Magnetic moments of RbAgVO3 (Cmcm)

The starting structure is that of CsNaTiO3 (Cmcm), with Ti replaced by V, Cs replaced by Rb, and Na replaced by Ag.

VASP relaxed the atoms and the lattice in PBE+U, with PBE PAW potentials (O, V_pv, Rb_sv, Ag), a 520 eV cutoff, Gaussian smearing of 0.05 eV, U = 3.25 eV on V d and 4×4×4 k-points along the computed cell's own vectors. r2SCAN was run once at that geometry, with no U, from the same starting spins. The spins are collinear and spin–orbit coupling is left out, so no moment has an orbital part. An atom's moment is the part within a sphere round it, so the atoms' moments needn't add up to the cell's. In a test, such moments on V to Ni lay typically 0.2 to 0.4 μB from measured ordered moments. In a test, a search of spin orders like the one below ended with antiparallel spins for three in four known antiferromagnets, and with parallel ones for seven in eight ferromagnets.

Computing times, on virtual CPUs of a shared Intel Xeon server
Method | k-points | Work | Runs | Total CPU time
PBE+U (VASP) | 4×4×4 | 1 cell of 12 atoms, relaxed | 6 | 2.4 h
r2SCAN (VASP) | 4×4×4 | 1 cell of 12 atoms, fixed geometry | 1 | 29 min
A total includes any relaxation, mostly from another method's geometry, and further runs for band edges, spin states, other properties or references, whose cells and meshes can differ.

A machine-learned potential finds that the relaxed structure, once disturbed, distorts and gains about 47 meV per atom or more. The PBE+U formation energy is against the pure elements, each relaxed by the same method but with no U on V. It includes the fitted corrections of Wang et al. (2021) that the Materials Project uses: −0.687 eV for each O and −1.700 eV for each V. In a test on known compounds, such values lay typically 0.05 eV per atom from measured enthalpies, and over 0.18 in one case of ten. It doesn't show whether the crystal is stable against other compounds.

The crystal is orthorhombic, Cmcm (No. 63), with a = 6.176 Å, b = 11.305 Å, c = 5.579 Å. These and the sites are of the conventional cell, and the computed one has 12 atoms.

Element | Site | Position | Spin moment in PBE+U (μB) | Spin moment in r2SCAN (μB)
O | 4c | 0, 0.2103, 1/4 | −0.06 | −0.07
O | 8e | 0.2003, 0, 0 | −0.02 | −0.02
V | 4c | 0, 0.0569, 1/4 | 1.07 | 1.04
Rb | 4c | 0, 0.7383, 1/4 | 0.00 | 0.00
Ag | 4c | 0, 0.4331, 1/4 | 0.00 | 0.00

Net spin moment of the 12-atom cell: PBE+U gives 2.00 μB, r2SCAN gives 2.00 μB
Formation energy: PBE+U gives −1.811 eV/atom
Volume: PBE+U gives 16.23 Å³ per atom

In PBE+U the state given has parallel spins, and a gap at the computed k-points. Its spins started with sizes of 3 μB on V. The crystal was first relaxed from a start with parallel spins, and two other patterns of signs were then tried at that geometry. The first state is the one given. The nearest other had antiparallel spins that cancel, and lay within 1 meV per atom of V of it, above or below. So small a difference leaves the true order open. The relaxation kept the symmetry of the atoms and their starting spins. Any distortions of under 0.02 Å were then averaged out.